Relaxed structures: ZrOSe

In ZrOSe, every Zr atom was replaced by Ge, Mo, Sn or Pb. Each began in the structure of ZrOSe, and the atoms and the lattice relaxed within its symmetry.

GeOSe (P213), unstable to distortion according to a learned potential, relaxed in PBEsol:
{"group": "P2_13", "cell": {"a": 5.602}, "sites": [["Ge", "4a", 0.0773, 0.0773, 0.0773], ["O", "4a", 0.1424, 0.8576, 0.3576], ["Se", "4a", 0.1676, 0.6676, 0.8324]]}

MoOSe (P213), relaxed in PBEsol:
{"group": "P2_13", "cell": {"a": 5.562}, "sites": [["Mo", "4a", 0.0587, 0.0587, 0.0587], ["O", "4a", 0.1417, 0.8583, 0.3583], ["Se", "4a", 0.1725, 0.6725, 0.8275]]}

SnOSe (P213), unstable to distortion according to a learned potential, relaxed in PBEsol:
{"group": "P2_13", "cell": {"a": 5.901}, "sites": [["O", "4a", 0.147, 0.853, 0.353], ["Se", "4a", 0.1658, 0.6658, 0.8342], ["Sn", "4a", 0.0713, 0.0713, 0.0713]]}

PbOSe (P213), unstable to distortion according to a learned potential, relaxed in PBEsol:
{"group": "P2_13", "cell": {"a": 6.142}, "sites": [["O", "4a", 0.1449, 0.8551, 0.3551], ["Pb", "4a", 0.0704, 0.0704, 0.0704], ["Se", "4a", 0.1655, 0.6655, 0.8345]]}

GeOSe (P213), held on the lattice of ZrOSe, relaxed in PBEsol:
{"group": "P2_13", "cell": {"a": 5.795}, "sites": [["Ge", "4a", 0.0839, 0.0839, 0.0839], ["O", "4a", 0.1401, 0.8599, 0.3599], ["Se", "4a", 0.1717, 0.6717, 0.8283]]}
